CsZnBAs2O8 (P-1)

CsZnBAs2O8 was derived from CsZnBP2O8 (P-1) by replacing P by As.

How was it computed?
LDA: plane-wave DFT (VASP), gave the structure
PBE0@PBE: hybrid DFT (GPAW), at the LDA geometry
MACE-MPA-0: machine-learned potential, relaxed for itself

Computing times, on virtual CPUs of a shared server
Method | k-points | One run
LDA (VASP) | 3×3×3 | not given
PBE0@PBE (GPAW) | 2×2×2 | 7.3 min on 8 CPUs
MACE-MPA-0 | n/a | under 1 s on 1 CPU
One run is the wall time to compute the 26-atom cell from scratch, at fixed geometry with those k-points, plus any analysis of its bands, orbitals and charges, which differs between methods.

Where are the atoms?
The crystal is triclinic, P-1 (No. 2), with a = 7.552 Å, b = 7.820 Å, c = 8.052 Å, α = 118.9°, β = 102.6°, γ = 101.8°. Its sites are B 2i (0.303, 0.084, 0.073); O 2i (0.395, 0.001, 0.181), 2i (0.094, 0.314, 0.508), 2i (0.455, 0.260, 0.104), 2i (0.758, 0.434, 0.026), 2i (0.395, 0.187, 0.713), 2i (0.029, 0.881, 0.261), 2i (0.177, 0.180, 0.168), 2i (0.800, 0.081, 0.144); As 2i (0.445, 0.775, 0.079), 2i (0.028, 0.100, 0.272); Zn 2i (0.192, 0.298, 0.741); Cs 2i (0.275, 0.655, 0.413).

What does the calculation predict?
Method | Band gap (eV) | Formation energy (eV/atom) | Volume per atom (Å³) | Bulk modulus (GPa)
LDA | 3.58 | −1.946 | 14.57 | n/a
PBE0@PBE | 6.55 | n/a | n/a | n/a
MACE-MPA-0 | n/a | −1.805 | 16.53 | 24

In LDA the gap is indirect; the valence edge is mainly O p; the conduction edge is mainly O p, O s and As s.

What is known of its stability?
At 0 K, MACE-MPA-0 finds no imaginary vibration at the zone centre.